Relaxed structures: HfSiC2

In HfSiC2, every Hf atom was replaced by Ti, Nb or Ta. Each began in the structure of HfSiC2, and the atoms and the lattice relaxed within its symmetry.

TiSiC2 (P3m1), held on the lattice of HfSiC2, relaxed in PBE (VASP):
{"group": "P3m1", "cell": {"a": 3.319, "c": 11.122}, "sites": [["C", "1a", 0, 0, 0.25], ["C", "1b", "1/3", "2/3", 0.7506], ["C", "1c", "2/3", "1/3", 0.0152], ["C", "1c", "2/3", "1/3", 0.4859], ["Si", "1a", 0, 0, 0.4308], ["Si", "1c", "2/3", "1/3", 0.193], ["Ti", "1b", "1/3", "2/3", 0.9433], ["Ti", "1c", "2/3", "1/3", 0.6833]]}
